Relaxed structures: CoNiCu2

The amount of Al in CoNiCu2 was varied, by putting it in place of one Ni atom (next to 6 Cu and 6 Ni) in cells of 32 and 16 atoms. In each cell the atoms and the lattice relaxed.

CoNiCu2 (P3m1), spin-polarized, relaxed in HSE06 (doubtful):
{"group": "P3m1", "cell": {"a": 2.52, "c": 16.884}, "sites": [["Co", "1a", 0, 0, 0.4353], ["Co", "1c", "2/3", "1/3", 0.5593], ["Cu", "1a", 0, 0, 0.1869], ["Cu", "1a", 0, 0, 0.6869], ["Cu", "1a", 0, 0, 0.9404], ["Cu", "1c", "2/3", "1/3", 0.8137], ["Ni", "1c", "2/3", "1/3", 0.0637], ["Ni", "1c", "2/3", "1/3", 0.3137]]}

Al substituting for Ni (next to 6 Cu and 6 Ni) in CoNiCu2 (P3m1), 12.5% Al, spin-polarized, relaxed in PBEsol:
{"group": "P3m1", "cell": {"a": 4.969, "c": 16.334}, "sites": [["Al", "1a", 0, 0, 0.0649], ["Co", "1a", 0, 0, 0.5557], ["Co", "1c", "2/3", "1/3", 0.4386], ["Co", "3d", 0.0001, 0.5, 0.5558], ["Co", "3d", 0.1668, 0.3336, 0.4383], ["Cu", "1a", 0, 0, 0.8106], ["Cu", "1c", "2/3", "1/3", 0.1905], ["Cu", "1c", "2/3", "1/3", 0.6829], ["Cu", "1c", "2/3", "1/3", 0.9396], ["Cu", "3d", 0.1667, 0.3334, 0.6828], ["Cu", "3d", 0.1679, 0.3357, 0.1918], ["Cu", "3d", 0.1679, 0.3358, 0.938], ["Cu", "3d", 0.5002, 0.0004, 0.8108], ["Ni", "1a", 0, 0, 0.3175], ["Ni", "3d", 0.5001, 0.0003, 0.0647], ["Ni", "3d", 0.5003, 0.0006, 0.3176]]}

Al substituting for Ni (next to 6 Cu and 6 Ni) in CoNiCu2 (P3m1), 25% Al, spin-polarized, relaxed in PBEsol:
16
Lattice="2.5105 0 0 -1.2553 2.1742 0 0 0 32.5186" pbc="T T T"
Al 0 1.449 1.052
Cu 1.255 0.725 3.17
Ni 0 1.449 5.223
Co 1.255 0.725 7.184
Co 0 1.449 9.088
Cu 1.255 0.725 11.149
Cu 0 1.449 13.224
Cu 1.255 0.725 15.294
Ni 0 1.449 17.313
Cu 1.255 0.725 19.337
Ni 0 1.449 21.384
Co 1.255 0.725 23.341
Co 0 1.449 25.246
Cu 1.255 0.725 27.309
Cu 0 1.449 29.381
Cu 1.255 0.725 31.453

Al substituting for Ni (next to 6 Cu and 6 Ni) in CoNiCu2 (P3m1), 25% Al, spin-polarized, relaxed in HSE06 (doubtful):
16
Lattice="2.5997 0 0 -1.2998 2.2514 0 0 0 33.3135" pbc="T T T"
Al 0 1.501 1.055
Cu 1.3 0.75 3.177
Ni 0 1.501 5.291
Co 1.3 0.75 7.32
Co 0 1.501 9.273
Cu 1.3 0.75 11.426
Cu 0 1.501 13.529
Cu 1.3 0.75 15.633
Ni 0 1.501 17.72
Cu 1.3 0.75 19.818
Ni 0 1.501 21.929
Co 1.3 0.75 23.962
Co 0 1.501 25.912
Cu 1.3 0.75 28.062
Cu 0 1.501 30.151
Cu 1.3 0.75 32.25
